Relaxed structures: Hf2Ni2Sn

Films of Hf2Ni2Sn were cut with (100) or (101) faces. Each has the bulk's composition, and bare surfaces. The in-plane lattice was held at the bulk's, and all atoms relaxed.

The (101) surface of Hf2Ni2Sn (P42/mnm), 9.7 Å film, relaxed in r2SCAN:
40
Lattice="7.0158 0 0 0 9.7345 0 0 0 21.1985" pbc="T T F"
Ni 4.487 2.949 6.617
Ni 6.036 7.817 6.617
Hf 5.947 0.775 6.687
Hf 4.577 5.643 6.687
Sn 0.029 3.765 6.762
Sn 3.479 8.632 6.762
Hf 2.281 1.694 7.346
Hf 1.227 6.561 7.346
Ni 2.587 4.257 7.627
Ni 0.921 9.124 7.627
Ni 4.395 0.858 8.619
Ni 6.129 5.725 8.619
Hf 4.732 3.466 9.032
Hf 5.792 8.333 9.032
Sn 0.005 1.426 9.419
Sn 3.503 6.293 9.419
Ni 2.624 2.137 9.838
Hf 1.106 4.307 9.817
Ni 0.884 7.004 9.838
Hf 2.402 9.174 9.817
Hf 4.614 0.976 11.382
Ni 6.132 3.146 11.36
Hf 5.91 5.844 11.382
Ni 4.392 8.014 11.36
Sn 3.513 3.857 11.78
Sn 7.011 8.725 11.78
Hf 1.224 1.818 12.167
Hf 2.284 6.685 12.167
Ni 0.887 4.426 12.579
Ni 2.621 9.293 12.579
Ni 6.095 1.027 13.572
Ni 4.429 5.894 13.572
Hf 5.789 3.59 13.853
Hf 4.734 8.457 13.853
Sn 3.537 1.519 14.436
Sn 6.987 6.386 14.436
Hf 2.439 4.508 14.511
Hf 1.069 9.375 14.511
Ni 0.98 2.334 14.582
Ni 2.528 7.201 14.582

The (101) surface of Hf2Ni2Sn (P42/mnm), 9.7 Å film, relaxed in PBEsol:
40
Lattice="6.9853 0 0 0 9.6742 0 0 0 21.1985" pbc="T T F"
Ni 4.465 2.918 6.635
Ni 6.013 7.755 6.635
Hf 5.926 0.758 6.708
Hf 4.552 5.595 6.708
Sn 0.028 3.72 6.794
Sn 3.464 8.557 6.794
Hf 2.26 1.662 7.361
Hf 1.232 6.499 7.361
Ni 2.574 4.209 7.646
Ni 0.919 9.046 7.646
Ni 4.368 0.845 8.627
Ni 6.11 5.682 8.627
Hf 4.714 3.446 9.05
Hf 5.764 8.284 9.05
Sn 0.004 1.417 9.423
Sn 3.489 6.254 9.423
Ni 2.615 2.117 9.844
Hf 1.106 4.28 9.827
Ni 0.877 6.954 9.844
Hf 2.387 9.117 9.827
Hf 4.598 0.971 11.372
Ni 6.108 3.134 11.355
Hf 5.88 5.808 11.372
Ni 4.37 7.971 11.355
Sn 3.496 3.833 11.776
Sn 6.982 8.67 11.776
Hf 1.221 1.804 12.149
Hf 2.271 6.641 12.149
Ni 0.875 4.405 12.572
Ni 2.617 9.242 12.572
Ni 6.067 1.042 13.553
Ni 4.411 5.879 13.553
Hf 5.753 3.589 13.837
Hf 4.725 8.426 13.837
Sn 3.521 1.531 14.404
Sn 6.957 6.368 14.404
Hf 2.433 4.493 14.491
Hf 1.06 9.33 14.491
Ni 0.972 2.332 14.563
Ni 2.52 7.17 14.563
